Relaxed structures: CoSi

Biaxial strain was applied to CoSi in the (110) plane. Positive strain is tensile. The atoms and the rest of the lattice relaxed, so that the only stress is the imposed one.

CoSi (P213), relaxed in r2SCAN (VASP):
{"group": "P2_13", "cell": {"a": 4.383}, "sites": [["Co", "4a", 0.1042, 0.1042, 0.1042], ["Si", "4a", 0.0937, 0.5937, 0.9063]]}

CoSi (P213), relaxed in N12 (VASP):
{"group": "P2_13", "cell": {"a": 4.415}, "sites": [["Co", "4a", 0.1067, 0.1067, 0.1067], ["Si", "4a", 0.0915, 0.5915, 0.9085]]}

CoSi (P213), -3% biaxial strain in the (110) plane, relaxed in r2SCAN (VASP):
{"group": "P2_1", "cell": {"a": 4.37, "b": 4.252, "c": 4.376, "beta": 93.14}, "sites": [["Co", "2a", 0.1044, 0.8958, 0.6489], ["Co", "2a", 0.399, 0.1019, 0.1442], ["Si", "2a", 0.0908, 0.4065, 0.8453], ["Si", "2a", 0.4055, 0.5957, 0.3441]]}

CoSi (P213), -3% biaxial strain in the (110) plane, relaxed in PBEsol (VASP):
{"group": "P2_1", "cell": {"a": 4.373, "b": 4.255, "c": 4.381, "beta": 93.16}, "sites": [["Co", "2a", 0.1045, 0.8959, 0.649], ["Co", "2a", 0.3991, 0.1019, 0.144], ["Si", "2a", 0.0906, 0.4068, 0.8447], ["Si", "2a", 0.4059, 0.5954, 0.344]]}

CoSi (P213), -3% biaxial strain in the (110) plane, relaxed in N12 (VASP):
{"group": "P2_1", "cell": {"a": 4.404, "b": 4.283, "c": 4.418, "beta": 93.28}, "sites": [["Co", "2a", 0.1061, 0.8942, 0.647], ["Co", "2a", 0.3956, 0.1037, 0.1431], ["Si", "2a", 0.0906, 0.408, 0.841], ["Si", "2a", 0.4083, 0.5941, 0.3419]]}

CoSi (P213), -1.5% biaxial strain in the (110) plane, relaxed in r2SCAN (VASP):
{"group": "P2_1", "cell": {"a": 4.375, "b": 4.317, "c": 4.377, "beta": 91.53}, "sites": [["Co", "2a", 0.1044, 0.8958, 0.6473], ["Co", "2a", 0.3972, 0.103, 0.1451], ["Si", "2a", 0.0925, 0.4064, 0.8444], ["Si", "2a", 0.4058, 0.5948, 0.3437]]}

CoSi (P213), -1.5% biaxial strain in the (110) plane, relaxed in PBEsol (VASP):
{"group": "P2_1", "cell": {"a": 4.379, "b": 4.32, "c": 4.381, "beta": 91.54}, "sites": [["Co", "2a", 0.1044, 0.8959, 0.6474], ["Co", "2a", 0.3972, 0.103, 0.145], ["Si", "2a", 0.0923, 0.4067, 0.8439], ["Si", "2a", 0.4062, 0.5944, 0.3435]]}

CoSi (P213), -1.5% biaxial strain in the (110) plane, relaxed in N12 (VASP):
{"group": "P2_1", "cell": {"a": 4.41, "b": 4.349, "c": 4.413, "beta": 91.6}, "sites": [["Co", "2a", 0.1065, 0.8938, 0.6451], ["Co", "2a", 0.3943, 0.1051, 0.1434], ["Si", "2a", 0.0913, 0.4082, 0.8412], ["Si", "2a", 0.4083, 0.5929, 0.3415]]}

CoSi (P213), +1.5% biaxial strain in the (110) plane, relaxed in r2SCAN (VASP):
{"group": "P2_1", "cell": {"a": 4.392, "b": 4.449, "c": 4.394, "beta": 91.47}, "sites": [["Co", "2a", 0.1039, 0.6045, 0.3559], ["Co", "2a", 0.3947, 0.3942, 0.8539], ["Si", "2a", 0.0942, 0.0936, 0.1568], ["Si", "2a", 0.4071, 0.9076, 0.656]]}

CoSi (P213), +1.5% biaxial strain in the (110) plane, relaxed in PBEsol (VASP):
{"group": "P2_1", "cell": {"a": 4.395, "b": 4.452, "c": 4.397, "beta": 91.48}, "sites": [["Co", "2a", 0.1039, 0.6045, 0.3559], ["Co", "2a", 0.3947, 0.3943, 0.8539], ["Si", "2a", 0.0938, 0.0933, 0.1569], ["Si", "2a", 0.4074, 0.9079, 0.6564]]}

CoSi (P213), +1.5% biaxial strain in the (110) plane, relaxed in N12 (VASP):
{"group": "P2_1", "cell": {"a": 4.421, "b": 4.482, "c": 4.424, "beta": 91.55}, "sites": [["Co", "2a", 0.107, 0.6075, 0.3587], ["Co", "2a", 0.3924, 0.3912, 0.8572], ["Si", "2a", 0.0913, 0.0912, 0.158], ["Si", "2a", 0.4087, 0.9101, 0.658]]}

CoSi (P213), +3% biaxial strain in the (110) plane, relaxed in r2SCAN (VASP):
{"group": "P2_1", "cell": {"a": 4.403, "b": 4.515, "c": 4.407, "beta": 92.89}, "sites": [["Co", "2a", 0.1036, 0.6049, 0.3578], ["Co", "2a", 0.3938, 0.3925, 0.854], ["Si", "2a", 0.0943, 0.0934, 0.1571], ["Si", "2a", 0.4081, 0.9092, 0.6553]]}

CoSi (P213), +3% biaxial strain in the (110) plane, relaxed in PBEsol (VASP):
{"group": "P2_1", "cell": {"a": 4.405, "b": 4.518, "c": 4.41, "beta": 92.9}, "sites": [["Co", "2a", 0.1034, 0.605, 0.3579], ["Co", "2a", 0.3939, 0.3925, 0.8537], ["Si", "2a", 0.0938, 0.093, 0.157], ["Si", "2a", 0.4083, 0.9095, 0.6558]]}

CoSi (P213), +3% biaxial strain in the (110) plane, relaxed in N12 (VASP):
{"group": "P2_1", "cell": {"a": 4.427, "b": 4.548, "c": 4.438, "beta": 93.04}, "sites": [["Co", "2a", 0.1077, 0.6087, 0.3612], ["Co", "2a", 0.3911, 0.3884, 0.8585], ["Si", "2a", 0.0908, 0.0907, 0.1575], ["Si", "2a", 0.409, 0.9123, 0.6571]]}

CoSi (P213), +3% biaxial strain in the (110) plane, other dimensions held, relaxed in r2SCAN (VASP):
{"group": "P2_1", "cell": {"a": 4.449, "b": 4.515, "c": 4.449, "beta": 91.69}, "sites": [["Co", "2a", 0.142, 0.3936, 0.8944], ["Co", "2a", 0.356, 0.1078, 0.3927], ["Si", "2a", 0.1563, 0.5912, 0.4079], ["Si", "2a", 0.3428, 0.9074, 0.9065]]}

CoSi (P213), +3% biaxial strain in the (110) plane, other dimensions held, relaxed in PBEsol (VASP):
{"group": "P2_1", "cell": {"a": 4.452, "b": 4.518, "c": 4.452, "beta": 91.69}, "sites": [["Co", "2a", 0.142, 0.3936, 0.8946], ["Co", "2a", 0.3558, 0.1077, 0.3929], ["Si", "2a", 0.1568, 0.5909, 0.4081], ["Si", "2a", 0.3428, 0.9077, 0.9069]]}

CoSi (P213), +3% biaxial strain in the (110) plane, other dimensions held, relaxed in N12 (VASP):
{"group": "P2_1", "cell": {"a": 4.482, "b": 4.548, "c": 4.482, "beta": 91.69}, "sites": [["Co", "2a", 0.1373, 0.3885, 0.8893], ["Co", "2a", 0.3616, 0.1132, 0.3882], ["Si", "2a", 0.1582, 0.5885, 0.4095], ["Si", "2a", 0.3417, 0.9099, 0.9096]]}
